Tetragonal Hf3Mo2Pd from first principles

This crystal was built from Nb3Mo2Pd (P4/mmm) by replacing Nb by Hf.

r2SCAN: meta-GGA DFT (our DFT code), gave the structure
PBEsol: plane-wave DFT (our DFT code), relaxed for itself

Computing times, on virtual CPUs of a shared AMD EPYC server
Method | k-points | One run
r2SCAN (our DFT code) | 11×11×4 | 71 s on 1 CPU
PBEsol (our DFT code) | 11×11×4 | 41 s on 1 CPU
r2SCAN-L (VASP) | 11×11×4 | not given
revTPSS (VASP) | 11×11×4 | not given
HSE06 (our DFT code) | 9×9×3 | 33 s on 4 CPUs
PBEsol+DMFT (w2dynamics) | 12×12×4 | not given
One run is the wall time to compute the 6-atom cell from scratch, at fixed geometry with those k-points, plus any analysis of its bands, orbitals and charges, which differs between methods. DMFT's k-points and times are for primitive cells, which can have fewer atoms, and one run covers its bands and all the iterations of its loop.

The plasma energy is the unscreened one, from the bands' slopes on the Fermi surface, which was sampled on a fine grid of its own, and not on the k-mesh. It is not the plasmon's energy, which is shifted by transitions between bands. Among metals that have been measured, Drude fits to optical data mostly come within 10% of such values for simple and noble metals. They are up to about 40% lower for transition metals and their compounds, and lower still for strongly correlated ones. The mean over directions is a root mean square. Spin-orbit coupling can matter with Hf: in tests on metals with 5d elements, it lowered the plasma energy by 5% typically and 17% at most. The resistivity is only the part that phonons cause in a perfect, ordered crystal, by the Boltzmann equation with harmonic phonons and no thermal expansion. In tests, half of 74 compounds measured 1.1 to 2 times r2SCAN's value, or 1.2 to 2.1 times PBEsol's, in part from their defects. A quarter measured more, carbides often several times as much, and a few about a third less than was computed. Spin-orbit coupling is left out, and can matter with Hf: in tests with Ta, W, Re, Ir and Pt, leaving it out put the resistivity 4 to 36% low. The mean over directions is the inverse of the mean conductivity, and is near a polycrystal's value.

Property | Method and value
Formation energy (eV/atom) | r2SCAN gives −0.286, PBEsol gives −0.293
Volume per atom (Å³) | r2SCAN gives 18.12, PBEsol gives 17.69
Resistivity from phonons at 300 K (mean over directions), in μΩ cm | r2SCAN gives 28.9, PBEsol gives 24.7
Drude plasma energy (mean over directions), in eV | r2SCAN gives 5.04, PBEsol gives 5.06

It has no band gap in r2SCAN, and the states at the Fermi level are mainly Mo d and Hf d. It has none in HSE06 either. Dynamical mean-field theory (PBEsol+DMFT in w2dynamics; U = 3.2 eV and J = 0.53 eV on Mo d; U = 5.1 eV and J = 0.7 eV on Pd d) describes the paramagnet at 600 K. Such results depend on U and J. The paramagnet is a Fermi liquid. It has a mass enhancement of 1.1 and no large unscreened d moment.

At 0 K, r2SCAN finds no imaginary vibration in a supercell of 192 atoms.

data_Hf3Mo2Pd
_symmetry_space_group_name_H-M 'P4/mmm'
_symmetry_Int_Tables_number 123
_cell_length_a 3.329
_cell_length_b 3.329
_cell_length_c 9.811
_cell_angle_alpha 90
_cell_angle_beta 90
_cell_angle_gamma 90
loop_
_atom_site_label
_atom_site_fract_x
_atom_site_fract_y
_atom_site_fract_z
Hf1 0 0 0
Hf2 0 0 0.3287
Mo1 0.5 0.5 0.1701
Pd1 0.5 0.5 0.5